Relaxed structures: ZnAl2Se4

The crystal structure of ZnAl2Se4 was changed from P-42m to I-4 or I-42m. The composition was held, and the atoms and the lattice relaxed within each structure's symmetry.

ZnAl2Se4 (P-42m), relaxed in MS1 (VASP):
{"group": "P-42m", "cell": {"a": 5.482, "c": 5.656}, "sites": [["Al", "2f", 0, 0.5, 0.5], ["Se", "4n", 0.2635, 0.2635, 0.2452], ["Zn", "1a", 0, 0, 0]]}

ZnAl2Se4 (P-42m), relaxed in LDA (SIESTA):
{"group": "P-42m", "cell": {"a": 5.395, "c": 5.523}, "sites": [["Al", "2f", 0, 0.5, 0.5], ["Se", "4n", 0.2713, 0.2713, 0.2357], ["Zn", "1a", 0, 0, 0]]}

ZnAl2Se4 (I-4), relaxed in r2SCAN (VASP):
{"group": "I-4", "cell": {"a": 5.571, "c": 10.891}, "sites": [["Al", "2b", 0, 0, 0.5], ["Al", "2d", 0, 0.5, 0.75], ["Se", "8g", 0.2384, 0.251, 0.3686], ["Zn", "2a", 0, 0, 0]]}

ZnAl2Se4 (I-4), relaxed in MS1 (VASP):
{"group": "I-4", "cell": {"a": 5.614, "c": 10.936}, "sites": [["Al", "2b", 0, 0, 0.5], ["Al", "2d", 0, 0.5, 0.75], ["Se", "8g", 0.2402, 0.2488, 0.3694], ["Zn", "2a", 0, 0, 0]]}

ZnAl2Se4 (I-4), relaxed in LDA (SIESTA):
{"group": "I-4", "cell": {"a": 5.471, "c": 10.796}, "sites": [["Al", "2b", 0, 0, 0.5], ["Al", "2d", 0, 0.5, 0.75], ["Se", "8g", 0.2296, 0.2617, 0.3647], ["Zn", "2a", 0, 0, 0]]}

ZnAl2Se4 (I-42m), relaxed in MS1 (VASP):
{"group": "I-42m", "cell": {"a": 5.48, "c": 11.399}, "sites": [["Al", "4d", 0, 0.5, 0.25], ["Se", "8i", 0.2386, 0.2386, 0.6234], ["Zn", "2a", 0, 0, 0]]}

ZnAl2Se4 (I-42m), relaxed in LDA (SIESTA):
{"group": "I-42m", "cell": {"a": 5.394, "c": 11.052}, "sites": [["Al", "4d", 0, 0.5, 0.25], ["Se", "8i", 0.2283, 0.2283, 0.6179], ["Zn", "2a", 0, 0, 0]]}
